Relaxed structures: TaPd

The amount of W in TaPd was varied, by putting it in place of one Pd atom in cells of 32, 16 and 8 atoms. In each cell the atoms and the lattice relaxed.

W substituting for Pd in TaPd (P4/nmm), 6.25% W, relaxed in r2SCAN:
{"group": "I4mm", "cell": {"a": 9.273, "c": 12.243}, "sites": [["Pd", "2a", 0, 0, 0.3117], ["Pd", "4b", 0, 0.5, 0.3092], ["Pd", "8c", 0.2498, 0.2498, 0.8097], ["Pd", "8d", 0, 0.2487, 0.9399], ["Pd", "8d", 0, 0.251, 0.4409], ["Ta", "2a", 0, 0, 0.0605], ["Ta", "2a", 0, 0, 0.5524], ["Ta", "4b", 0, 0.5, 0.0551], ["Ta", "8c", 0.2471, 0.2471, 0.0516], ["Ta", "8d", 0, 0.2469, 0.6941], ["Ta", "8d", 0, 0.2508, 0.1987], ["W", "2a", 0, 0, 0.8072]]}

W substituting for Pd in TaPd (P4/nmm), 6.25% W, relaxed in PBEsol:
{"group": "I4mm", "cell": {"a": 9.255, "c": 12.077}, "sites": [["Pd", "2a", 0, 0, 0.3121], ["Pd", "4b", 0, 0.5, 0.3094], ["Pd", "8c", 0.2495, 0.2495, 0.81], ["Pd", "8d", 0, 0.25, 0.9397], ["Pd", "8d", 0, 0.2509, 0.4403], ["Ta", "2a", 0, 0, 0.0593], ["Ta", "2a", 0, 0, 0.5528], ["Ta", "4b", 0, 0.5, 0.0554], ["Ta", "8c", 0.2472, 0.2472, 0.0518], ["Ta", "8d", 0, 0.2472, 0.6941], ["Ta", "8d", 0, 0.2505, 0.1986], ["W", "2a", 0, 0, 0.8078]]}

W substituting for Pd in TaPd (P4/nmm), 6.25% W, relaxed in HSE06:
{"group": "I4mm", "cell": {"a": 9.245, "c": 12.291}, "sites": [["Pd", "2a", 0, 0, 0.3116], ["Pd", "4b", 0, 0.5, 0.3093], ["Pd", "8c", 0.2498, 0.2498, 0.8098], ["Pd", "8d", 0, 0.2478, 0.9398], ["Pd", "8d", 0, 0.2511, 0.4409], ["Ta", "2a", 0, 0, 0.0612], ["Ta", "2a", 0, 0, 0.5518], ["Ta", "4b", 0, 0.5, 0.0546], ["Ta", "8c", 0.2469, 0.2469, 0.0513], ["Ta", "8d", 0, 0.2465, 0.6942], ["Ta", "8d", 0, 0.2509, 0.1992], ["W", "2a", 0, 0, 0.8074]]}

W substituting for Pd in TaPd (P4/nmm), 12.5% W, relaxed in r2SCAN:
{"group": "I4mm", "cell": {"a": 6.546, "c": 12.321}, "sites": [["Pd", "2a", 0, 0, 0.4332], ["Pd", "4b", 0, 0.5, 0.4353], ["Pd", "8c", 0.249, 0.249, 0.0654], ["Ta", "2a", 0, 0, 0.188], ["Ta", "2a", 0, 0, 0.6788], ["Ta", "4b", 0, 0.5, 0.1756], ["Ta", "8c", 0.2461, 0.2461, 0.8205], ["W", "2a", 0, 0, 0.9343]]}

W substituting for Pd in TaPd (P4/nmm), 12.5% W, relaxed in PBEsol:
{"group": "I4mm", "cell": {"a": 6.536, "c": 12.143}, "sites": [["Pd", "2a", 0, 0, 0.4333], ["Pd", "4b", 0, 0.5, 0.4356], ["Pd", "8c", 0.2498, 0.2498, 0.565], ["Ta", "2a", 0, 0, 0.1876], ["Ta", "2a", 0, 0, 0.679], ["Ta", "4b", 0, 0.5, 0.1757], ["Ta", "8c", 0.2462, 0.2462, 0.8206], ["W", "2a", 0, 0, 0.9351]]}

W substituting for Pd in TaPd (P4/nmm), 12.5% W, relaxed in HSE06:
{"group": "I4mm", "cell": {"a": 6.53, "c": 12.362}, "sites": [["Pd", "2a", 0, 0, 0.4333], ["Pd", "4b", 0, 0.5, 0.4355], ["Pd", "8c", 0.2483, 0.2483, 0.0654], ["Ta", "2a", 0, 0, 0.1884], ["Ta", "2a", 0, 0, 0.6785], ["Ta", "4b", 0, 0.5, 0.1751], ["Ta", "8c", 0.2459, 0.2459, 0.8208], ["W", "2a", 0, 0, 0.9342]]}

W substituting for Pd in TaPd (P4/nmm), 25% W, relaxed in r2SCAN:
8
Lattice="3.2635 3.2635 0 3.2635 -3.2635 0 0 3.2635 -6.2231" pbc="T T T"
Ta 1.632 3.263 -5.356
Ta 4.895 3.263 -5.387
Pd 3.263 1.632 -3.935
Pd 3.263 4.895 -3.935
Pd 1.632 0 -2.288
W 4.895 0 -2.31
Ta 3.263 -1.632 -0.841
Ta 3.263 1.632 -0.841

W substituting for Pd in TaPd (P4/nmm), 25% W, relaxed in PBEsol:
8
Lattice="3.2549 3.2549 0 3.2549 -3.2549 0 0 3.2549 -6.1451" pbc="T T T"
Ta 1.627 3.255 -5.289
Ta 4.882 3.255 -5.318
Pd 3.255 1.627 -3.884
Pd 3.255 4.882 -3.884
Pd 1.627 0 -2.262
W 4.882 0 -2.288
Ta 3.255 -1.627 -0.828
Ta 3.255 1.627 -0.828

W substituting for Pd in TaPd (P4/nmm), 25% W, relaxed in HSE06:
8
Lattice="3.2567 3.2567 0 3.2567 -3.2567 0 0 3.2567 -6.2379" pbc="T T T"
Ta 1.628 3.257 -5.365
Ta 4.885 3.257 -5.399
Pd 3.257 1.628 -3.943
Pd 3.257 4.885 -3.943
Pd 1.628 0 -2.291
W 4.885 0 -2.315
Ta 3.257 -1.628 -0.848
Ta 3.257 1.628 -0.848
